Relaxed structures: Hf3Si3N8

Hydrostatic pressure was applied to Hf3Si3N8. The atoms and the lattice relaxed at each pressure.

Hf3Si3N8 (C2), unstable to distortion according to a learned potential, relaxed in r2SCAN (VASP):
{"group": "C2", "cell": {"a": 9.278, "b": 7.335, "c": 6.596, "beta": 133.67}, "sites": [["Hf", "2b", 0, 0.3016, 0.5], ["Hf", "4c", 0.063, 0.7522, 0.3144], ["N", "4c", 0.0314, 0.4895, 0.7451], ["N", "4c", 0.0327, 0.0324, 0.8072], ["N", "4c", 0.2094, 0.702, 0.1981], ["N", "4c", 0.238, 0.2935, 0.2382], ["Si", "2a", 0, 0.1647, 0], ["Si", "4c", 0.235, 0.4972, 0.0943]]}

Hf3Si3N8 (C2), at 5 GPa, relaxed in r2SCAN (VASP):
{"group": "C2", "cell": {"a": 9.176, "b": 7.294, "c": 6.548, "beta": 133.77}, "sites": [["Hf", "2b", 0, 0.2995, 0.5], ["Hf", "4c", 0.0622, 0.7525, 0.3139], ["N", "4c", 0.0271, 0.4872, 0.7423], ["N", "4c", 0.0302, 0.0344, 0.8037], ["N", "4c", 0.207, 0.7033, 0.1924], ["N", "4c", 0.2407, 0.2926, 0.2377], ["Si", "2a", 0, 0.1658, 0], ["Si", "4c", 0.2345, 0.4972, 0.0927]]}

Hf3Si3N8 (C2), at 5 GPa, relaxed in PBEsol (VASP):
{"group": "C2", "cell": {"a": 9.136, "b": 7.285, "c": 6.531, "beta": 133.77}, "sites": [["Hf", "2b", 0, 0.2979, 0.5], ["Hf", "4c", 0.0618, 0.7529, 0.3134], ["N", "4c", 0.0218, 0.4848, 0.7394], ["N", "4c", 0.0278, 0.0356, 0.8003], ["N", "4c", 0.2051, 0.7057, 0.1872], ["N", "4c", 0.2444, 0.2909, 0.2385], ["Si", "2a", 0, 0.1678, 0], ["Si", "4c", 0.2343, 0.4972, 0.0912]]}

Hf3Si3N8 (C2), at 10 GPa, relaxed in r2SCAN (VASP):
{"group": "C2", "cell": {"a": 9.088, "b": 7.251, "c": 6.513, "beta": 133.92}, "sites": [["Hf", "2b", 0, 0.2979, 0.5], ["Hf", "4c", 0.0627, 0.7529, 0.3147], ["N", "4c", 0.0222, 0.4852, 0.7393], ["N", "4c", 0.0276, 0.0361, 0.8006], ["N", "4c", 0.2051, 0.7044, 0.1874], ["N", "4c", 0.2434, 0.2917, 0.2368], ["Si", "2a", 0, 0.1669, 0], ["Si", "4c", 0.2339, 0.4973, 0.0906]]}

Hf3Si3N8 (C2), at 10 GPa, relaxed in PBEsol (VASP):
{"group": "C2", "cell": {"a": 9.045, "b": 7.232, "c": 6.504, "beta": 134.03}, "sites": [["Hf", "2b", 0, 0.2036, 0.5], ["Hf", "4c", 0.2482, 0.7464, 0.6845], ["N", "4c", 0.0111, 0.7102, 0.7631], ["N", "4c", 0.0219, 0.2931, 0.819], ["N", "4c", 0.2204, 0.0179, 0.7351], ["N", "4c", 0.2276, 0.9624, 0.2031], ["Si", "2a", 0, 0.8307, 0], ["Si", "4c", 0.1456, 0.5028, 0.9121]]}

Hf3Si3N8 (C2), at 20 GPa, relaxed in r2SCAN (VASP):
{"group": "C2", "cell": {"a": 8.94, "b": 7.155, "c": 6.352, "beta": 133.4}, "sites": [["Hf", "2b", 0, 0.2038, 0.5], ["Hf", "4c", 0.2479, 0.7455, 0.6789], ["N", "4c", 0.0165, 0.7099, 0.7669], ["N", "4c", 0.0258, 0.2941, 0.8246], ["N", "4c", 0.2216, 0.0194, 0.729], ["N", "4c", 0.2263, 0.9609, 0.2051], ["Si", "2a", 0, 0.8309, 0], ["Si", "4c", 0.1488, 0.5028, 0.9167]]}

Hf3Si3N8 (C2), at 20 GPa, relaxed in PBEsol (VASP):
{"group": "C2", "cell": {"a": 8.915, "b": 7.081, "c": 6.206, "beta": 132.55}, "sites": [["Hf", "2b", 0, 0.2044, 0.5], ["Hf", "4c", 0.2492, 0.7433, 0.6687], ["N", "4c", 0.0262, 0.712, 0.7684], ["N", "4c", 0.0353, 0.2918, 0.8384], ["N", "4c", 0.225, 0.9582, 0.2107], ["N", "4c", 0.227, 0.0255, 0.7153], ["Si", "2a", 0, 0.8275, 0], ["Si", "4c", 0.1566, 0.5032, 0.9266]]}
